Monoclinic CaNi5Se6 from first principles

CaNi5Se6 was built from CaMg5Se6 (C2/m) by replacing Mg by Ni.

Structure relaxed by r2SCAN in the program VASP. Relaxed separately: PBEsol (GPAW) and the machine-learned potential PET-OMat-S.

Computing times, on virtual CPUs of a shared Intel Xeon server
Method | k-points | One run
r2SCAN (VASP) | 6×6×5 | not given
r2SCAN (GPAW) | 6×6×5 | 12 min on 8 CPUs
PBEsol (GPAW) | 6×6×5 | 3.3 min on 8 CPUs
PET-OMat-S | n/a | under 1 s on 1 CPU
One run is the wall time to compute the 12-atom cell from scratch, at fixed geometry with those k-points, plus any analysis of its bands, orbitals and charges, which differs between methods.

The cell's proportions changed by 23% as it relaxed. The properties listed below are for a state with no moment on Ni. The density of states is a broadened average over interpolated bands, and can be 20% or more from the value at the Fermi level itself.

The crystal is monoclinic (C2/m). Its primitive cell in extended XYZ format, in Å:
12
Lattice="-5.068 -1.2222 3.2714 5.068 -1.2222 3.2714 0 6.3555 -0.3441" pbc="T T T"
Ni 0 1.955 3.099
Ni -1.87 -1.222 3.271
Ni 1.87 -1.222 3.271
Ni -3.701 1.955 3.099
Ni 3.701 1.955 3.099
Ca 0 0 0
Se 0 3.916 1.608
Se 0 -0.005 4.591
Se -1.929 3.118 4.151
Se 1.929 0.793 2.048
Se -1.929 0.793 2.048
Se 1.929 3.118 4.151

Formation energy (eV/atom): r2SCAN gives −0.481, PBEsol gives −0.455, PET-OMat-S gives −0.410
Volume per atom (Å³): r2SCAN gives 17.21, PBEsol gives 16.67, PET-OMat-S gives 17.47
Bulk modulus (GPa): PET-OMat-S gives 72
Density of states within 0.4 eV of E_F (states/eV per atom): r2SCAN gives 0.53, PBEsol gives 0.51

It has no band gap in r2SCAN, and the states at the Fermi level are mainly Ni d.

At 0 K, PET-OMat-S finds no imaginary vibration at the zone centre.